Relaxed structures: NaGaSe2

Films of NaGaSe2 with (101) faces were cut to different thicknesses. Each has the bulk's composition, and bare surfaces. Indices refer to the conventional cell of the ordered crystal (I4/mcm). The in-plane lattice was held at the bulk's, and all atoms relaxed.

The (101) surface of NaGaSe2 (I4/mcm), 4.9 Å film, relaxed in PBE (GPAW):
8
Lattice="6.3239 -0.0007 0 -1.6462 6.1059 0 0 0 16.2509" pbc="T T F"
Se -0.699 2.955 6.23
Na 2.463 2.965 6.277
Se 1.859 0.597 8.115
Ga 5.894 1.39 8.124
Ga -0.957 4.517 8.127
Se 3.077 5.31 8.136
Na 2.473 2.942 9.974
Se -0.688 2.953 10.021

The (101) surface of NaGaSe2 (I4/mcm), 7.4 Å film, relaxed in PBE (GPAW):
12
Lattice="6.3239 -0.0007 0 -1.6462 6.1059 0 0 0 18.7219" pbc="T T F"
Se 4.764 2.677 6.204
Na 1.155 3.681 6.714
Ga 5.724 0.877 7.212
Se 1.766 0.363 7.312
Se 3.194 5.543 8.955
Na 3.317 2.357 9.361
Ga -0.703 5.365 9.361
Se 0.101 3.069 9.767
Se 1.795 0.341 11.41
Ga 1.261 4.296 11.51
Na 5.158 0.614 12.008
Se 3.249 3.837 12.518

The (101) surface of NaGaSe2 (I4/mcm), 9.9 Å film, relaxed in PBE (GPAW):
16
Lattice="6.3239 -0.0007 0 -1.6462 6.1059 0 0 0 21.1929" pbc="T T F"
Se 4.779 2.651 6.152
Na 1.098 3.765 6.659
Ga 5.767 0.901 7.232
Se 1.81 0.411 7.319
Se 3.228 5.575 8.962
Na 3.383 2.461 9.084
Ga -0.656 5.389 9.362
Se 0.157 3.102 9.713
Se 1.747 0.284 11.48
Ga 0.914 4.103 11.831
Na 4.844 0.924 12.109
Se 3.354 3.916 12.231
Se 0.094 2.975 13.874
Ga 2.46 2.484 13.961
Na -0.84 5.727 14.534
Se 3.448 0.735 15.041
